Relaxed structures: Zr5N5O2

One point defect at a time was put into Zr5N5O2: N vacancy (4-fold site); Zr vacancy (next to 5 N and 2 O); N interstitial. The perfect cell has 36 atoms. Its lattice was held, and the atoms relaxed.

Zr5N5O2 (C2/m), relaxed in r2SCAN+D3(BJ)-ATM:
{"group": "C2/m", "cell": {"a": 10.502, "b": 3.091, "c": 9.148, "beta": 105.73}, "sites": [["N", "2d", 0, 0.5, 0.5], ["N", "4i", 0.1566, 0.5, 0.0536], ["N", "4i", 0.2368, 0.5, 0.3532], ["O", "4i", 0.0455, 0, 0.7876], ["Zr", "2a", 0, 0, 0], ["Zr", "4i", 0.1126, 0, 0.423], ["Zr", "4i", 0.202, 0.5, 0.8087]]}

A neutral N vacancy (4-fold site) in Zr5N5O2 (C2/m), 36-atom cell, relaxed in r2SCAN:
{"group": "C2/m", "cell": {"a": 10.509, "b": 9.287, "c": 9.178, "beta": 105.73}, "sites": [["N", "4g", 0, 0.3306, 0], ["N", "4i", 0.157, 0, 0.5529], ["N", "4i", 0.234, 0, 0.8532], ["N", "8j", 0.1558, 0.3331, 0.5538], ["N", "8j", 0.2377, 0.331, 0.8545], ["O", "4i", 0.0444, 0.5, 0.2874], ["O", "8j", 0.0455, 0.1649, 0.2864], ["Zr", "2d", 0, 0.5, 0.5], ["Zr", "4h", 0, 0.1649, 0.5], ["Zr", "4i", 0.1116, 0.5, 0.926], ["Zr", "4i", 0.2023, 0, 0.3056], ["Zr", "8j", 0.1151, 0.1732, 0.9172], ["Zr", "8j", 0.2024, 0.334, 0.3114]]}

A neutral N vacancy (4-fold site) in Zr5N5O2 (C2/m), 36-atom cell, relaxed in PBEsol:
{"group": "C2/m", "cell": {"a": 10.447, "b": 9.235, "c": 9.106, "beta": 105.84}, "sites": [["N", "4g", 0, 0.3307, 0], ["N", "4i", 0.1575, 0, 0.5531], ["N", "4i", 0.2338, 0, 0.852], ["N", "8j", 0.1561, 0.3329, 0.554], ["N", "8j", 0.237, 0.3309, 0.8532], ["O", "4i", 0.0443, 0.5, 0.287], ["O", "8j", 0.0455, 0.1648, 0.286], ["Zr", "2d", 0, 0.5, 0.5], ["Zr", "4h", 0, 0.1651, 0.5], ["Zr", "4i", 0.1121, 0.5, 0.9255], ["Zr", "4i", 0.2021, 0, 0.3056], ["Zr", "8j", 0.1154, 0.1727, 0.9171], ["Zr", "8j", 0.2015, 0.3338, 0.31]]}

A neutral N vacancy (4-fold site) in Zr5N5O2 (C2/m), 36-atom cell, relaxed in r2SCAN+D3(BJ)-ATM:
{"group": "C2/m", "cell": {"a": 10.502, "b": 9.273, "c": 9.148, "beta": 105.73}, "sites": [["N", "4g", 0, 0.3306, 0], ["N", "4i", 0.157, 0, 0.5527], ["N", "4i", 0.2341, 0, 0.853], ["N", "8j", 0.1558, 0.3331, 0.5536], ["N", "8j", 0.2377, 0.331, 0.8543], ["O", "4i", 0.0444, 0.5, 0.2872], ["O", "8j", 0.0454, 0.1648, 0.2862], ["Zr", "2d", 0, 0.5, 0.5], ["Zr", "4h", 0, 0.1649, 0.5], ["Zr", "4i", 0.1117, 0.5, 0.926], ["Zr", "4i", 0.2022, 0, 0.3057], ["Zr", "8j", 0.1151, 0.173, 0.9174], ["Zr", "8j", 0.2022, 0.3339, 0.3112]]}

A neutral Zr vacancy (next to 5 N and 2 O) in Zr5N5O2 (C2/m), 36-atom cell, relaxed in r2SCAN:
35
Lattice="5.2546 4.6436 -0.0059 -5.2546 4.6436 0.0059 -2.4788 0 8.8372" pbc="T T T"
Zr 0.023 3.088 0.006
Zr -5.252 4.644 0.021
Zr 0.023 6.199 0.006
N -1.403 4.644 0.52
N -1.407 1.546 0.562
N -1.407 7.741 0.562
Zr -2.731 3.117 1.386
Zr -2.731 6.17 1.386
Zr 2.422 4.644 1.507
N 1.114 3.015 1.852
N -4.177 4.644 1.94
N 1.114 6.272 1.852
O -1.676 2.945 3.201
O 3.695 4.644 3.213
O -1.676 6.342 3.201
Zr 0.001 1.704 3.487
Zr 0.001 7.583 3.487
N -4.034 4.644 4.61
N 1.242 2.984 4.726
N 1.242 6.303 4.726
Zr 2.497 4.644 4.99
Zr -2.521 3.114 5.089
Zr -2.521 6.173 5.089
N -1.048 1.559 5.559
N -1.048 7.728 5.559
N -1.128 4.644 5.902
Zr -5.178 4.644 6.783
Zr 0.147 3.061 6.88
O 1.652 4.644 6.948
Zr 0.147 6.226 6.88
O -3.615 3.125 6.975
O -3.615 6.162 6.975
N -1.027 1.533 8.175
N -0.995 4.644 8.239
N -1.027 7.754 8.175

A neutral Zr vacancy (next to 5 N and 2 O) in Zr5N5O2 (C2/m), 36-atom cell, relaxed in PBEsol:
35
Lattice="5.2233 4.6177 -0.0095 -5.2233 4.6177 0.0095 -2.4702 0 8.7644" pbc="T T T"
Zr 0.026 3.071 -0.001
Zr -5.223 4.618 0.023
Zr 0.026 6.165 -0.001
N -1.417 4.618 0.492
N -1.412 1.536 0.554
N -1.412 7.7 0.554
Zr -2.716 3.099 1.377
Zr -2.716 6.137 1.377
Zr 2.405 4.618 1.489
N 1.095 2.996 1.848
N 1.095 6.239 1.848
N -4.159 4.618 1.951
O -1.661 2.932 3.168
O 3.682 4.618 3.182
O -1.661 6.303 3.168
Zr 0.004 1.681 3.443
Zr 0.004 7.555 3.443
N -4.019 4.618 4.568
N 1.227 2.971 4.684
N 1.227 6.265 4.684
Zr -2.502 3.098 5.046
Zr 2.497 4.618 4.959
Zr -2.502 6.138 5.046
N -1.042 1.546 5.526
N -1.042 7.689 5.526
N -1.125 4.618 5.844
Zr 0.143 3.046 6.823
Zr -5.141 4.618 6.755
Zr 0.143 6.189 6.823
O -3.593 3.106 6.918
O 1.642 4.618 6.895
O -3.593 6.129 6.918
N -1.034 1.523 8.102
N -1.034 7.713 8.102
N -0.996 4.618 8.173

A neutral Zr vacancy (next to 5 N and 2 O) in Zr5N5O2 (C2/m), 36-atom cell, relaxed in r2SCAN+D3(BJ)-ATM:
35
Lattice="5.2509 4.6364 -0.0037 -5.2509 4.6364 0.0037 -2.4735 0 8.8075" pbc="T T T"
Zr 0.023 3.083 0.006
Zr -5.249 4.636 0.02
Zr 0.023 6.19 0.006
N -1.406 4.636 0.514
N -1.409 1.543 0.558
N -1.409 7.729 0.558
Zr -2.73 3.113 1.38
Zr -2.73 6.16 1.38
Zr 2.418 4.636 1.504
N 1.111 3.01 1.851
N -4.176 4.636 1.936
N 1.111 6.263 1.851
O -1.67 2.945 3.187
O 3.696 4.636 3.201
O -1.67 6.328 3.187
Zr 0.003 1.7 3.474
Zr 0.003 7.572 3.474
N -4.03 4.636 4.596
N 1.243 2.981 4.712
N 1.243 6.292 4.712
Zr 2.5 4.636 4.976
Zr -2.516 3.109 5.071
Zr -2.516 6.163 5.071
N -1.045 1.556 5.541
N -1.045 7.717 5.541
N -1.121 4.636 5.879
Zr -5.169 4.636 6.761
Zr 0.152 3.056 6.857
O 1.655 4.636 6.928
Zr 0.152 6.216 6.857
O -3.607 3.121 6.952
O -3.607 6.152 6.952
N -1.024 1.531 8.148
N -1.024 7.742 8.148
N -0.991 4.636 8.211

A neutral N interstitial in Zr5N5O2 (C2/m), 36-atom cell, relaxed in r2SCAN:
37
Lattice="5.2546 4.6436 -0.0059 -5.2546 4.6436 0.0059 -2.4788 0 8.8372" pbc="T T T"
N -1.414 4.644 0.501
N -1.392 1.555 0.612
N -1.392 7.732 0.612
Zr 2.54 4.644 1.341
Zr -2.721 3.107 1.371
Zr -2.721 6.181 1.371
N 1.081 3.108 1.948
N 1.081 6.179 1.948
N -4.433 4.644 1.985
N -3.242 4.644 2.778
O -1.399 3.004 3.216
O 3.66 4.644 3.235
O -1.399 6.283 3.216
Zr 0.079 4.644 3.41
Zr 0.041 1.538 3.501
Zr 0.041 7.75 3.501
N 1.191 3.101 4.623
N 1.191 6.187 4.623
N -4.285 4.644 4.92
Zr -2.569 3.121 5.011
Zr -2.569 6.166 5.011
Zr 2.719 4.644 5.12
N -1.079 4.644 5.536
N -1.117 1.596 5.612
N -1.117 7.691 5.612
Zr 0.074 3.09 6.789
Zr 0.074 6.198 6.789
Zr -5.113 4.644 6.91
O -3.566 3.046 6.952
O 1.654 4.644 6.96
O -3.566 6.241 6.952
N -1 1.549 8.223
N -0.996 4.644 8.185
N -1 7.738 8.223
Zr -2.448 3.089 8.799
Zr 2.773 4.644 8.768
Zr -2.448 6.199 8.799

A neutral N interstitial in Zr5N5O2 (C2/m), 36-atom cell, relaxed in PBEsol:
37
Lattice="5.2233 4.6177 -0.0095 -5.2233 4.6177 0.0095 -2.4702 0 8.7644" pbc="T T T"
N -1.415 4.618 0.491
N -1.391 1.547 0.598
N -1.391 7.689 0.598
Zr 2.519 4.618 1.329
Zr -2.708 3.09 1.363
Zr -2.708 6.146 1.363
N 1.07 3.089 1.941
N 1.07 6.146 1.941
N -4.392 4.618 1.974
N -3.23 4.618 2.783
O -1.396 2.989 3.183
O 3.643 4.618 3.195
O -1.396 6.247 3.183
Zr 0.071 4.618 3.375
Zr 0.04 1.53 3.466
Zr 0.04 7.706 3.466
N 1.179 3.085 4.584
N 1.179 6.151 4.584
N -4.27 4.618 4.882
Zr -2.555 3.105 4.967
Zr -2.555 6.131 4.967
Zr 2.701 4.618 5.072
N -1.07 4.618 5.496
N -1.109 1.586 5.57
N -1.109 7.649 5.57
Zr 0.078 3.074 6.743
Zr 0.078 6.162 6.743
O -3.548 3.032 6.894
Zr -5.089 4.618 6.871
O 1.644 4.618 6.903
O -3.548 6.203 6.894
N -1.001 1.543 8.144
N -0.999 4.618 8.108
N -1.001 7.693 8.144
Zr -2.44 3.072 8.722
Zr 2.754 4.618 8.699
Zr -2.44 6.164 8.722

A neutral N interstitial in Zr5N5O2 (C2/m), 36-atom cell, relaxed in r2SCAN+D3(BJ)-ATM:
37
Lattice="5.2509 4.6364 -0.0037 -5.2509 4.6364 0.0037 -2.4735 0 8.8075" pbc="T T T"
N -1.413 4.637 0.497
N -1.389 1.553 0.611
N -1.389 7.72 0.611
Zr 2.539 4.637 1.337
Zr -2.717 3.102 1.367
Zr -2.717 6.171 1.367
N 1.08 3.103 1.944
N 1.08 6.17 1.944
N -4.425 4.637 1.98
N -3.234 4.637 2.774
O -1.397 2.999 3.201
O 3.659 4.637 3.223
O -1.397 6.274 3.201
Zr 0.079 4.637 3.398
Zr 0.041 1.535 3.489
Zr 0.041 7.738 3.489
N 1.19 3.096 4.61
N 1.19 6.177 4.61
N -4.283 4.637 4.904
Zr -2.567 3.118 4.99
Zr -2.567 6.155 4.99
Zr 2.719 4.637 5.105
N -1.077 4.637 5.515
N -1.115 1.594 5.591
N -1.115 7.679 5.591
Zr 0.078 3.085 6.766
Zr 0.078 6.188 6.766
O -3.56 3.041 6.928
Zr -5.106 4.637 6.89
O 1.656 4.637 6.94
O -3.56 6.232 6.928
N -0.994 1.547 8.195
N -0.991 4.637 8.156
N -0.994 7.726 8.195
Zr 2.775 4.637 8.742
Zr -2.442 3.084 8.769
Zr -2.442 6.189 8.769
